Relaxed structures: UO3

The crystal structure of UO3 was changed from P212121 to P-3m1 or Pm-3m. The composition was held, and the atoms and the lattice relaxed within each structure's symmetry.

UO3 (P-3m1), relaxed in HSE06:
{"group": "P-3m1", "cell": {"a": 3.76, "c": 4.083}, "sites": [["O", "1b", 0, 0, 0.5], ["O", "2d", "1/3", "2/3", 0.1118], ["U", "1a", 0, 0, 0]]}

UO3 (P-3m1), relaxed in r2SCAN:
{"group": "P-3m1", "cell": {"a": 3.785, "c": 4.121}, "sites": [["O", "1b", 0, 0, 0.5], ["O", "2d", "1/3", "2/3", 0.1146], ["U", "1a", 0, 0, 0]]}

UO3 (P-3m1), relaxed in LDA+U:
{"group": "P-3m1", "cell": {"a": 3.759, "c": 4.096}, "sites": [["O", "1b", 0, 0, 0.5], ["O", "2d", "1/3", "2/3", 0.1127], ["U", "1a", 0, 0, 0]]}

UO3 (Pm-3m), unstable to distortion according to a learned potential, relaxed in HSE06:
{"group": "Pm-3m", "cell": {"a": 4.108}, "sites": [["O", "3d", 0, 0, 0.5], ["U", "1a", 0, 0, 0]]}

UO3 (Pm-3m), unstable to distortion according to a learned potential, relaxed in r2SCAN:
{"group": "Pm-3m", "cell": {"a": 4.14}, "sites": [["O", "3d", 0, 0, 0.5], ["U", "1a", 0, 0, 0]]}

UO3 (Pm-3m), unstable to distortion according to a learned potential, relaxed in LDA+U:
{"group": "Pm-3m", "cell": {"a": 4.113}, "sites": [["O", "3d", 0, 0, 0.5], ["U", "1a", 0, 0, 0]]}
